Relaxed structures: Zr2Al2Si2C5

In Zr2Al2Si2C5, one C atom in 15 (4-fold site) was replaced by B, O or Ge. All runs used one cell of 33 atoms, in which the atoms and the lattice relaxed.

Zr2Al2Si2C5 (R-3m), relaxed in r2SCAN+D3(BJ) (our DFT code):
{"group": "R-3m", "cell": {"a": 3.27, "c": 40.394}, "sites": [["Al", "6c", 0, 0, 0.3102], ["C", "3b", 0, 0, 0.5], ["C", "6c", 0, 0, 0.2417], ["C", "6c", 0, 0, 0.3641], ["Si", "6c", 0, 0, 0.4097], ["Zr", "6c", 0, 0, 0.1355]]}

Zr2Al2Si2C5 (R-3m), relaxed in MS-PBEl (VASP):
{"group": "R-3m", "cell": {"a": 3.288, "c": 40.726}, "sites": [["Al", "6c", 0, 0, 0.3102], ["C", "3b", 0, 0, 0.5], ["C", "6c", 0, 0, 0.2415], ["C", "6c", 0, 0, 0.3643], ["Si", "6c", 0, 0, 0.4099], ["Zr", "6c", 0, 0, 0.1358]]}

Zr2Al2Si2C5 (R-3m), relaxed in LDA (CP2K):
{"group": "R-3m", "cell": {"a": 3.24, "c": 39.97}, "sites": [["Al", "6c", 0, 0, 0.3102], ["C", "3b", 0, 0, 0.5], ["C", "6c", 0, 0, 0.241], ["C", "6c", 0, 0, 0.3644], ["Si", "6c", 0, 0, 0.4102], ["Zr", "6c", 0, 0, 0.1354]]}

B substituting for C (4-fold site) in Zr2Al2Si2C5 (R-3m), 1 in 15, relaxed in r2SCAN (our DFT code):
33
Lattice="0 -5.7044 0 -4.9402 2.8522 0 1.6467 -0.9507 -13.5987" pbc="T T T"
Al -3.294 0 -12.737
Al -1.647 -2.852 -12.645
Al 0 0 -12.645
C -1.64 -4.75 -12.293
C -3.293 -1.909 -12.293
C -0.006 -1.898 -12.293
Si -3.293 -1.899 -10.471
Si 0.002 -1.903 -10.471
Si -1.649 0.949 -10.471
C -1.647 -2.852 -9.795
C -3.293 0 -9.797
C 0 0 -9.795
Zr -0.001 -3.802 -8.067
Zr -1.645 -0.952 -8.067
Zr -3.294 1.902 -8.067
C -3.293 -1.901 -6.797
C 0 -1.901 -6.799
C -1.647 0.951 -6.797
Zr -1.643 -2.85 -5.527
Zr -3.297 0.002 -5.527
Zr 0 -0.004 -5.527
C -3.262 -3.785 -3.826
C 0 -3.839 -3.826
C -1.678 -0.933 -3.826
Si -3.293 -1.901 -3.118
Si 0 -1.902 -3.118
Si -1.647 0.951 -3.118
C -3.293 -1.901 -1.277
B 0 -1.901 -1.258
C -1.647 0.951 -1.277
Al -3.267 -3.787 -0.95
Al 0 -3.834 -0.95
Al -1.673 -0.935 -0.951

B substituting for C (4-fold site) in Zr2Al2Si2C5 (R-3m), 1 in 15, relaxed in PBEsol (our DFT code):
33
Lattice="0.0001 -5.6912 0 -4.9288 2.8456 0 1.6429 -0.9485 -13.5006" pbc="T T T"
Al -3.286 0 -12.634
Al -1.643 -2.845 -12.544
Al 0 0 -12.544
C -1.638 -4.74 -12.192
C -3.286 -1.903 -12.192
C -0.005 -1.894 -12.191
Si -3.286 -1.894 -10.367
Si 0.002 -1.898 -10.366
Si -1.645 0.947 -10.367
C 0 -5.691 -9.696
C -1.643 -2.846 -9.696
C -3.285 0 -9.697
Zr -0.001 -3.793 -8.012
Zr -1.641 -0.95 -8.012
Zr -3.288 1.897 -8.012
C 0 -1.897 -6.751
C -3.286 -1.897 -6.749
C -1.643 0.949 -6.749
Zr -1.638 -2.843 -5.486
Zr -3.291 0.003 -5.487
Zr 0 -0.006 -5.486
C -3.257 -3.778 -3.827
C 0 -3.827 -3.827
C -1.671 -0.932 -3.827
Si -3.286 -1.897 -3.123
Si 0 -1.897 -3.127
Si -1.643 0.949 -3.123
C -3.286 -1.897 -1.28
B 0 -1.897 -1.261
C -1.643 0.949 -1.28
Al -3.258 -3.778 -0.952
Al 0 -3.826 -0.952
Al -1.671 -0.932 -0.953

B substituting for C (4-fold site) in Zr2Al2Si2C5 (R-3m), 1 in 15, relaxed in r2SCAN+D3(BJ) (our DFT code):
33
Lattice="0 -5.685 0 -4.9234 2.8425 0 1.6411 -0.9475 -13.5321" pbc="T T T"
Al -3.282 0 -12.673
Al -1.641 -2.842 -12.586
Al 0 0 -12.586
C -1.635 -4.734 -12.235
C -3.282 -1.903 -12.235
C -0.006 -1.891 -12.235
Si -3.282 -1.893 -10.42
Si 0.002 -1.896 -10.419
Si -1.643 0.946 -10.42
C -1.641 -2.843 -9.748
C -3.282 0 -9.75
C 0 0 -9.748
Zr -0.001 -3.789 -8.032
Zr -1.639 -0.948 -8.032
Zr -3.283 1.895 -8.032
C -3.282 -1.895 -6.764
C 0 -1.895 -6.766
C -1.641 0.948 -6.764
Zr -1.637 -2.84 -5.496
Zr -3.286 0.002 -5.497
Zr 0 -0.005 -5.496
C -3.252 -3.773 -3.807
C 0 -3.825 -3.807
C -1.671 -0.93 -3.807
Si -3.282 -1.895 -3.103
Si 0 -1.895 -3.104
Si -1.641 0.948 -3.103
C -3.282 -1.895 -1.268
B 0 -1.895 -1.251
C -1.641 0.948 -1.268
Al -3.257 -3.775 -0.944
Al 0 -3.82 -0.944
Al -1.667 -0.933 -0.945

B substituting for C (4-fold site) in Zr2Al2Si2C5 (R-3m), 1 in 15, relaxed in MS-PBEl (VASP):
33
Lattice="0 -5.7168 0 -4.9509 2.8584 0 1.6503 -0.9528 -13.6354" pbc="T T T"
Al -3.301 0 -12.772
Al -1.65 -2.858 -12.672
Al 0 0 -12.672
C -1.645 -4.761 -12.318
C -3.301 -1.911 -12.318
C -0.005 -1.903 -12.317
Si -3.301 -1.903 -10.488
Si 0.003 -1.907 -10.487
Si -1.653 0.951 -10.488
C 0 -5.716 -9.813
C -1.651 -2.859 -9.813
C -3.3 0 -9.815
Zr -0.001 -3.81 -8.084
Zr -1.648 -0.954 -8.084
Zr -3.302 1.906 -8.084
C -3.301 -1.906 -6.815
C 0 -1.906 -6.817
C -1.65 0.953 -6.815
Zr -1.646 -2.856 -5.546
Zr -3.305 0.002 -5.546
Zr 0 -0.005 -5.546
C -3.271 -3.794 -3.844
C 0 -3.845 -3.844
C -1.68 -0.936 -3.843
Si -3.301 -1.906 -3.138
Si 0 -1.906 -3.14
Si -1.65 0.953 -3.138
C -3.301 -1.906 -1.289
B 0 -1.906 -1.268
C -1.65 0.953 -1.289
Al -3.27 -3.793 -0.96
Al 0 -3.847 -0.96
Al -1.681 -0.935 -0.961

B substituting for C (4-fold site) in Zr2Al2Si2C5 (R-3m), 1 in 15, relaxed in HSE06 (our DFT code):
33
Lattice="0 -5.6863 0 -4.9245 2.8431 0 1.6415 -0.9477 -13.554" pbc="T T T"
Al -3.283 0 -12.692
Al -1.641 -2.843 -12.602
Al 0 0 -12.602
C -1.635 -4.735 -12.245
C -3.283 -1.902 -12.245
C -0.006 -1.892 -12.244
Si -3.283 -1.893 -10.427
Si 0.002 -1.897 -10.426
Si -1.644 0.946 -10.427
C -3.283 0 -9.75
C -1.642 -2.843 -9.748
C 0 0 -9.748
Zr -0.001 -3.79 -8.036
Zr -1.64 -0.949 -8.036
Zr -3.284 1.896 -8.036
C -3.283 -1.895 -6.775
C 0 -1.895 -6.777
C -1.642 0.948 -6.775
Zr -1.638 -2.841 -5.513
Zr -3.286 0.002 -5.514
Zr 0 -0.003 -5.513
C -3.254 -3.774 -3.827
C 0 -3.824 -3.827
C -1.67 -0.931 -3.826
Si -3.283 -1.895 -3.118
Si 0 -1.895 -3.119
Si -1.642 0.948 -3.118
C -3.283 -1.895 -1.28
B 0 -1.895 -1.26
C -1.642 0.948 -1.28
Al -3.256 -3.775 -0.952
Al 0 -3.822 -0.952
Al -1.669 -0.932 -0.952

O substituting for C (4-fold site) in Zr2Al2Si2C5 (R-3m), 1 in 15, relaxed in r2SCAN (our DFT code):
33
Lattice="-0.0004 -5.6499 0.0003 -4.8924 2.8246 -0.0006 1.6296 -0.9408 -13.8272" pbc="T T T"
Al -0.001 -5.649 -12.846
Al -1.633 -2.825 -12.846
C -1.624 -4.703 -12.54
C -3.263 -1.893 -12.541
C -0.009 -1.878 -12.544
Al -3.262 0 -12.442
Si -1.59 -4.683 -10.662
Si -3.263 -1.932 -10.662
Si -0.046 -1.857 -10.671
C -3.267 0.003 -10.183
C -1.628 -2.822 -10.081
C -0.001 -0.004 -10.081
Zr -3.241 -3.751 -8.28
Zr -0.003 -3.793 -8.28
Zr -1.653 -0.929 -8.28
C -0.003 -1.882 -7.102
C -1.63 -4.707 -6.949
C -3.263 -1.885 -6.949
Zr -1.598 -2.804 -5.737
Zr -3.297 0.02 -5.739
Zr -0.001 -0.039 -5.737
C 0 -3.816 -3.685
C -3.219 -3.743 -3.685
Si 0 -1.884 -3.703
C -1.674 -0.917 -3.686
Si -3.262 -1.884 -3.111
Si -1.631 0.942 -3.111
C -3.261 -1.884 -1.217
C -1.63 0.941 -1.217
O 0 -1.884 -0.974
Al 0 -3.717 -0.87
Al -1.588 -0.967 -0.87
Al -3.304 1.858 -0.871

O substituting for C (4-fold site) in Zr2Al2Si2C5 (R-3m), 1 in 15, relaxed in PBEsol (our DFT code):
33
Lattice="-0.0005 -5.6544 -0.0001 -4.8961 2.8268 0.0002 1.6326 -0.9426 -13.5703" pbc="T T T"
Al -1.632 -2.828 -12.572
Al 0.001 0 -12.572
C -1.629 -4.71 -12.311
C -3.264 -1.889 -12.311
C -0.004 -1.883 -12.305
Al -3.263 -0.001 -12.154
Si -1.586 -4.686 -10.421
Si -3.264 -1.939 -10.421
Si -0.047 -1.858 -10.417
C -3.26 -0.003 -9.951
C 0 -5.651 -9.86
C -1.635 -2.829 -9.86
Zr -3.259 -3.766 -8.116
Zr -0.001 -3.776 -8.116
Zr -1.637 -0.94 -8.117
C -0.001 -1.884 -6.89
C -1.631 -4.711 -6.837
C -3.264 -1.887 -6.837
Zr -1.623 -2.822 -5.594
Zr -3.273 0.005 -5.595
Zr 0 -0.011 -5.594
C -3.242 -3.757 -3.699
C 0 -3.796 -3.699
C -1.654 -0.93 -3.7
Si 0.001 -1.885 -3.558
Si -3.264 -1.885 -3.123
Si -1.632 0.942 -3.123
C -3.264 -1.885 -1.24
C -1.632 0.942 -1.24
O -0.001 -1.885 -1.077
Al 0 -3.723 -0.866
Al -1.592 -0.966 -0.866
Al -3.305 1.861 -0.865

O substituting for C (4-fold site) in Zr2Al2Si2C5 (R-3m), 1 in 15, relaxed in r2SCAN+D3(BJ) (our DFT code):
33
Lattice="-0.0004 -5.6332 0.0003 -4.8779 2.8162 -0.0006 1.6248 -0.9381 -13.7317" pbc="T T T"
Al -0.001 -5.632 -12.758
Al -1.628 -2.817 -12.758
C -1.62 -4.69 -12.457
C -3.253 -1.886 -12.458
C -0.008 -1.873 -12.461
Al -3.253 0 -12.353
Si -1.584 -4.669 -10.586
Si -3.253 -1.927 -10.586
Si -0.046 -1.851 -10.594
C -3.257 0.002 -10.11
C -1.624 -2.814 -10.011
C -0.001 -0.004 -10.011
Zr -0.003 -3.781 -8.226
Zr -3.231 -3.741 -8.226
Zr -1.648 -0.926 -8.227
C -0.003 -1.876 -7.048
C -1.625 -4.693 -6.898
C -3.253 -1.88 -6.899
Zr -1.594 -2.797 -5.688
Zr -3.287 0.02 -5.689
Zr -0.001 -0.038 -5.688
C 0 -3.802 -3.661
C -3.212 -3.733 -3.662
Si 0 -1.878 -3.665
C -1.667 -0.915 -3.663
Si -3.252 -1.878 -3.093
Si -1.626 0.939 -3.093
C -3.252 -1.878 -1.21
C -1.625 0.938 -1.21
O 0 -1.878 -0.981
Al 0 -3.706 -0.869
Al -1.583 -0.964 -0.869
Al -3.295 1.852 -0.87

O substituting for C (4-fold site) in Zr2Al2Si2C5 (R-3m), 1 in 15, relaxed in MS-PBEl (VASP):
33
Lattice="-0.0004 -5.6651 0.0002 -4.9055 2.8322 -0.0005 1.6342 -0.9435 -13.8595" pbc="T T T"
Al -1.636 -2.833 -12.868
Al -0.001 0.001 -12.868
C -1.628 -4.716 -12.565
C -3.271 -1.898 -12.565
C -0.009 -1.883 -12.567
Al -3.271 0 -12.476
Si -1.595 -4.697 -10.677
Si -3.272 -1.936 -10.678
Si -0.044 -1.863 -10.682
C -3.274 0.002 -10.195
C -1.634 -2.831 -10.096
C -0.001 -0.002 -10.096
Zr -3.252 -3.763 -8.292
Zr -0.003 -3.8 -8.292
Zr -1.654 -0.934 -8.292
C -0.002 -1.887 -7.112
C -1.635 -4.72 -6.971
C -3.271 -1.89 -6.971
Zr -1.605 -2.814 -5.756
Zr -3.303 0.018 -5.757
Zr -0.001 -0.036 -5.756
C -3.229 -3.753 -3.699
C 0 -3.825 -3.699
Si 0 -1.889 -3.715
C -1.677 -0.92 -3.7
Si -3.271 -1.889 -3.132
Si -1.635 0.944 -3.132
C -3.27 -1.889 -1.23
C -1.635 0.944 -1.23
O 0 -1.889 -0.989
Al 0 -3.728 -0.876
Al -1.593 -0.969 -0.876
Al -3.313 1.864 -0.877

O substituting for C (4-fold site) in Zr2Al2Si2C5 (R-3m), 1 in 15, relaxed in HSE06 (our DFT code):
33
Lattice="-0.0004 -5.6354 0.0003 -4.8798 2.8174 -0.0005 1.6255 -0.9385 -13.768" pbc="T T T"
Al -1.628 -2.818 -12.791
Al -0.001 0.001 -12.791
C -1.619 -4.691 -12.481
C -3.254 -1.888 -12.481
C -0.01 -1.873 -12.483
Al -3.254 0 -12.398
Si -1.586 -4.672 -10.608
Si -3.254 -1.926 -10.608
Si -0.044 -1.853 -10.613
C -3.256 0.001 -10.121
C -1.626 -2.816 -10.022
C -0.001 -0.002 -10.022
Zr -0.003 -3.782 -8.238
Zr -3.233 -3.742 -8.238
Zr -1.647 -0.928 -8.239
C -0.002 -1.877 -7.072
C -1.626 -4.695 -6.921
C -3.254 -1.88 -6.921
Zr -1.594 -2.797 -5.715
Zr -3.289 0.02 -5.716
Zr -0.001 -0.039 -5.715
C 0 -3.805 -3.679
C -3.211 -3.733 -3.679
Si 0 -1.879 -3.694
C -1.669 -0.915 -3.681
Si -3.253 -1.879 -3.109
Si -1.627 0.939 -3.109
C -3.253 -1.879 -1.218
C -1.626 0.939 -1.218
O 0 -1.879 -0.969
Al 0 -3.707 -0.875
Al -1.583 -0.965 -0.875
Al -3.296 1.853 -0.876

Ge substituting for C (4-fold site) in Zr2Al2Si2C5 (R-3m), 1 in 15, relaxed in r2SCAN (our DFT code):
33
Lattice="0.0001 -5.7472 0 -4.9773 2.8737 0 1.659 -0.9578 -13.9238" pbc="T T T"
Al -3.318 0 -12.913
C -1.654 -4.786 -12.504
C -3.318 -1.922 -12.504
C -0.006 -1.912 -12.508
Al -1.66 -2.874 -12.42
Al 0 0 -12.42
Si -3.318 -1.871 -10.63
Si 0.039 -1.938 -10.635
Si -1.698 0.935 -10.63
C -1.655 -2.871 -10.13
C -3.322 0.002 -10.052
C -0.001 -0.005 -10.13
Zr 0.003 -3.829 -8.297
Zr -1.66 -0.957 -8.296
Zr -3.319 1.912 -8.297
C -3.318 -1.915 -7.021
C 0 -1.916 -7.034
C -1.659 0.958 -7.021
Zr 0 -5.744 -5.777
Zr -1.661 -2.875 -5.778
Zr -3.316 -0.001 -5.775
C -0.001 -3.876 -4.066
C -3.28 -3.809 -4.066
C -1.697 -0.936 -4.066
Si 0 -1.916 -3.557
Si -3.318 -1.916 -3.292
Si -1.659 0.958 -3.292
C -3.318 -1.916 -1.463
C -1.659 0.958 -1.463
Ge 0 -1.916 -1.342
Al 0 -4.154 -0.79
Al -3.039 -3.67 -0.79
Al -1.938 -0.797 -0.79

Ge substituting for C (4-fold site) in Zr2Al2Si2C5 (R-3m), 1 in 15, relaxed in PBEsol (our DFT code):
33
Lattice="0.0001 -5.7304 0 -4.9628 2.8653 0 1.6543 -0.9551 -13.8196" pbc="T T T"
Al -3.308 0 -12.797
C -1.65 -4.773 -12.4
C -3.308 -1.915 -12.4
C -0.004 -1.908 -12.402
Al -1.654 -2.865 -12.297
Al 0 0 -12.297
Si -3.308 -1.863 -10.518
Si 0.041 -1.934 -10.52
Si -1.695 0.931 -10.518
C -1.652 -2.864 -10.022
C 0 -0.002 -10.022
C -3.31 0.001 -9.945
Zr 0.002 -3.818 -8.247
Zr -1.654 -0.955 -8.246
Zr -3.31 1.907 -8.247
C -3.308 -1.91 -6.981
C 0 -1.91 -6.99
C -1.654 0.955 -6.981
Zr 0.001 -5.726 -5.738
Zr -1.658 -2.868 -5.738
Zr -3.304 -0.002 -5.736
C -0.001 -3.863 -4.069
C -3.272 -3.798 -4.069
C -1.69 -0.934 -4.069
Si 0 -1.91 -3.569
Si -3.308 -1.911 -3.307
Si -1.654 0.955 -3.307
C -3.309 -1.91 -1.475
C -1.655 0.955 -1.475
Ge 0 -1.91 -1.345
Al 0 -4.158 -0.764
Al -3.016 -3.651 -0.764
Al -1.948 -0.786 -0.764

Ge substituting for C (4-fold site) in Zr2Al2Si2C5 (R-3m), 1 in 15, relaxed in r2SCAN+D3(BJ) (our DFT code):
33
Lattice="0.0001 -5.7279 0 -4.9606 2.864 0 1.6535 -0.9546 -13.8459" pbc="T T T"
Al -3.307 0 -12.839
C -1.648 -4.77 -12.436
Al -1.654 -2.864 -12.351
C -3.307 -1.916 -12.436
C -0.006 -1.906 -12.44
Al 0 0 -12.351
Si -3.307 -1.865 -10.569
Si 0.038 -1.931 -10.574
Si -1.692 0.932 -10.569
C -1.65 -2.861 -10.073
C 0 -0.005 -10.073
C -3.311 0.002 -9.997
Zr 0.002 -3.816 -8.259
Zr -1.654 -0.954 -8.259
Zr -3.308 1.906 -8.259
C -3.307 -1.909 -6.983
C 0 -1.909 -6.997
C -1.654 0.954 -6.983
Zr 0 -5.725 -5.742
Zr -1.656 -2.865 -5.742
Zr -3.305 -0.001 -5.741
C -0.001 -3.863 -4.044
C -3.269 -3.796 -4.044
C -1.691 -0.933 -4.044
Si 0 -1.909 -3.539
Si -3.307 -1.91 -3.273
Si -1.653 0.955 -3.273
C -3.307 -1.909 -1.45
C -1.654 0.955 -1.45
Ge 0 -1.909 -1.335
Al 0 -4.139 -0.778
Al -3.029 -3.658 -0.778
Al -1.931 -0.794 -0.777

Ge substituting for C (4-fold site) in Zr2Al2Si2C5 (R-3m), 1 in 15, relaxed in MS-PBEl (VASP):
33
Lattice="0.0002 -5.755 0.0002 -4.9843 2.8777 -0.0003 1.6608 -0.9588 -13.9792" pbc="T T T"
Al -3.323 0 -12.967
C -0.004 -1.916 -12.55
C -1.659 -4.794 -12.548
Al -1.662 -2.877 -12.482
C -3.324 -1.921 -12.549
Al -0.001 0.001 -12.482
Si -3.323 -1.876 -10.662
Si 0.035 -1.938 -10.665
Si -1.698 0.939 -10.662
C -1.66 -2.875 -10.155
C -0.001 -0.002 -10.155
C -3.326 0.002 -10.084
Zr 0.002 -3.831 -8.318
Zr -1.662 -0.959 -8.318
Zr -3.326 1.914 -8.319
C -0.001 -1.918 -7.056
C -3.323 -1.918 -7.05
C -1.662 0.959 -7.05
Zr 0 -5.751 -5.805
Zr -1.665 -2.879 -5.805
Zr -3.32 -0.001 -5.803
C -0.001 -3.879 -4.085
C -3.287 -3.815 -4.085
C -1.698 -0.938 -4.085
Si -0.001 -1.918 -3.582
Si -3.323 -1.919 -3.321
Si -1.661 0.96 -3.321
C -3.322 -1.919 -1.482
C -1.661 0.959 -1.482
Ge 0.002 -1.92 -1.358
Al 0.001 -4.168 -0.792
Al -3.035 -3.672 -0.792
Al -1.946 -0.795 -0.793

Ge substituting for C (4-fold site) in Zr2Al2Si2C5 (R-3m), 1 in 15, relaxed in HSE06 (our DFT code):
33
Lattice="0.0002 -5.7264 0.0001 -4.9595 2.8634 -0.0002 1.6527 -0.9542 -13.8977" pbc="T T T"
Al -3.307 0 -12.886
C -1.648 -4.769 -12.471
C -3.307 -1.915 -12.471
C -0.006 -1.905 -12.471
Al -1.654 -2.863 -12.407
Al -0.001 0.001 -12.407
Si -3.307 -1.867 -10.601
Si 0.035 -1.929 -10.602
Si -1.69 0.934 -10.601
C -1.653 -2.862 -10.09
C -0.001 -0.001 -10.09
C -3.308 0.001 -10.019
Zr 0.003 -3.81 -8.271
Zr -1.65 -0.956 -8.271
Zr -3.312 1.902 -8.272
C -3.306 -1.908 -7.01
C 0 -1.908 -7.01
C -1.653 0.954 -7.01
Zr 0 -5.723 -5.774
Zr -1.656 -2.865 -5.774
Zr -3.304 -0.001 -5.773
C -0.001 -3.856 -4.069
C -3.273 -3.798 -4.069
C -1.686 -0.935 -4.069
Si 0 -1.909 -3.555
Si -3.306 -1.909 -3.299
Si -1.653 0.955 -3.299
C -3.306 -1.909 -1.472
C -1.653 0.954 -1.472
Ge 0 -1.909 -1.34
Al 0 -4.146 -0.795
Al -3.022 -3.653 -0.796
Al -1.938 -0.79 -0.795

Ge substituting for C (4-fold site) in Zr2Al2Si2C5 (R-3m), 1 in 15, relaxed in LDA (CP2K):
33
Lattice="0.0001 -5.6714 0 -4.9116 2.8357 0 1.6372 -0.9452 -13.7035" pbc="T T T"
Al -3.274 0 -12.699
C -1.632 -4.723 -12.303
C -3.274 -1.897 -12.303
C -0.006 -1.887 -12.303
Al -1.637 -2.836 -12.215
Al 0 0 -12.215
Si 0.038 -1.912 -10.441
Si -3.274 -1.846 -10.439
Si -1.675 0.923 -10.439
C -1.636 -2.835 -9.949
C -3.276 0.001 -9.871
C 0 -0.002 -9.949
Zr 0.001 -3.778 -8.181
Zr -1.636 -0.946 -8.181
Zr -3.276 1.888 -8.181
C -3.274 -1.89 -6.921
C 0 -1.891 -6.927
C -1.638 0.945 -6.921
Zr 0 -5.666 -5.686
Zr -1.642 -2.838 -5.686
Zr -3.27 -0.003 -5.685
C -3.24 -3.76 -4.022
C -0.001 -3.821 -4.022
C -1.672 -0.925 -4.022
Si 0 -1.89 -3.529
Si -3.274 -1.891 -3.268
Si -1.637 0.945 -3.268
C -3.275 -1.89 -1.447
C -1.637 0.945 -1.447
Ge 0 -1.89 -1.328
Al 0 -4.107 -0.754
Al -2.992 -3.618 -0.754
Al -1.92 -0.782 -0.754
